Relaxed structures: YSc3Al2N6

The amount of C in YSc3Al2N6 was varied, by putting it in place of one N atom (site 5 of 6) in cells of 36 and 12 atoms. In each cell the atoms and the lattice relaxed.

C substituting for N (site 5 of 6) in YSc3Al2N6 (P3m1), 5.56% C, spin-polarized, relaxed in PBE (Quantum ESPRESSO):
{"group": "P31m", "cell": {"a": 5.476, "c": 15.368}, "sites": [["Al", "1a", 0, 0, 0.5039], ["Al", "2b", "1/3", "2/3", 0.5047], ["Al", "3c", 0, 0.3333, 0.8224], ["C", "1a", 0, 0, 0.2589], ["N", "1a", 0, 0, 0.7479], ["N", "2b", "1/3", "2/3", 0.2595], ["N", "2b", "1/3", "2/3", 0.7479], ["N", "3c", 0, 0.3336, 0.5786], ["N", "3c", 0, 0.3341, 0.087], ["N", "3c", 0, 0.6669, 0.4318], ["N", "3c", 0, 0.6669, 0.8947], ["Sc", "3c", 0, 0.3361, 0.3454], ["Sc", "3c", 0, 0.6636, 0.1734], ["Sc", "3c", 0, 0.6668, 0.6634], ["Y", "1a", 0, 0, 0.9917], ["Y", "2b", "1/3", "2/3", 0.9914]]}

C substituting for N (site 5 of 6) in YSc3Al2N6 (P3m1), 16.7% C, relaxed in PBE (Quantum ESPRESSO):
12
Lattice="1.5784 -2.7339 0 -3.1568 0 0 0 0 -15.603" pbc="T T T"
Y 0 0 -15.415
N 0 -1.823 -13.928
Al -1.578 -0.911 -12.817
N 0 0 -11.671
Sc 0 -1.823 -10.374
N -1.578 -0.911 -9.063
Al 0 0 -7.931
N 0 -1.823 -6.798
Sc -1.578 -0.911 -5.489
C 0 0 -4.04
Sc 0 -1.823 -2.604
N -1.578 -0.911 -1.29
